Relaxed structures: WMoO2S2

In WMoO2S2, one S atom in 8 was replaced by N or F. All runs used one cell of 24 atoms, in which the atoms and the lattice relaxed.

N substituting for S in WMoO2S2 (P-6m2), 1 in 8, relaxed in PBE+D3(BJ):
{"group": "P3m1", "cell": {"a": 5.924, "c": 11.209}, "sites": [["Mo", "1a", 0, 0, 0.9998], ["Mo", "3d", 0.0001, 0.5, 0.9998], ["N", "1a", 0, 0, 0.4008], ["O", "1c", "2/3", "1/3", 0.1061], ["O", "1c", "2/3", "1/3", 0.8935], ["O", "3d", 0.1664, 0.3327, 0.1061], ["O", "3d", 0.1669, 0.3338, 0.8936], ["S", "1a", 0, 0, 0.6503], ["S", "3d", 0.001, 0.5005, 0.6414], ["S", "3d", 0.0012, 0.5006, 0.3485], ["W", "1c", "2/3", "1/3", 0.4951], ["W", "3d", 0.1618, 0.3237, 0.4954]]}

F substituting for S in WMoO2S2 (P-6m2), 1 in 8, relaxed in PBE+D3(BJ):
{"group": "P3m1", "cell": {"a": 5.904, "c": 11.105}, "sites": [["F", "1a", 0, 0, 0.3664], ["Mo", "1a", 0, 0, 0.0003], ["Mo", "3d", 0.0001, 0.5001, 0.0001], ["O", "1c", "2/3", "1/3", 0.1073], ["O", "1c", "2/3", "1/3", 0.8926], ["O", "3d", 0.1666, 0.3332, 0.1074], ["O", "3d", 0.1667, 0.3334, 0.8928], ["S", "1a", 0, 0, 0.6503], ["S", "3d", 0.0002, 0.5001, 0.3496], ["S", "3d", 0.0053, 0.5027, 0.6461], ["W", "1c", "2/3", "1/3", 0.4982], ["W", "3d", 0.1636, 0.3272, 0.499]]}
